Relaxed structures: WAsBr

Hydrostatic pressure was applied to WAsBr. The atoms and the lattice relaxed at each pressure.

WAsBr (P-6m2), unstable to distortion according to a learned potential, relaxed in rev-vdW-DF2 (VASP):
{"group": "P-6m2", "cell": {"a": 3.148, "c": 13.876}, "sites": [["As", "2g", 0, 0, 0.3649], ["Br", "2h", "1/3", "2/3", 0.1409], ["W", "1a", 0, 0, 0], ["W", "1d", "1/3", "2/3", 0.5]]}

WAsBr (P-6m2), at 1 GPa, relaxed in rev-vdW-DF2 (VASP):
{"group": "P-6m2", "cell": {"a": 3.137, "c": 13.715}, "sites": [["As", "2g", 0, 0, 0.3634], ["Br", "2h", "1/3", "2/3", 0.1424], ["W", "1a", 0, 0, 0], ["W", "1d", "1/3", "2/3", 0.5]]}

WAsBr (P-6m2), at 2 GPa, relaxed in rev-vdW-DF2 (VASP):
{"group": "P-6m2", "cell": {"a": 3.128, "c": 13.586}, "sites": [["As", "2g", 0, 0, 0.3621], ["Br", "2h", "1/3", "2/3", 0.1437], ["W", "1a", 0, 0, 0], ["W", "1d", "1/3", "2/3", 0.5]]}

WAsBr (P-6m2), at 4 GPa, relaxed in rev-vdW-DF2 (VASP):
{"group": "P-6m2", "cell": {"a": 3.11, "c": 13.39}, "sites": [["As", "2g", 0, 0, 0.3601], ["Br", "2h", "1/3", "2/3", 0.1456], ["W", "1a", 0, 0, 0], ["W", "1d", "1/3", "2/3", 0.5]]}
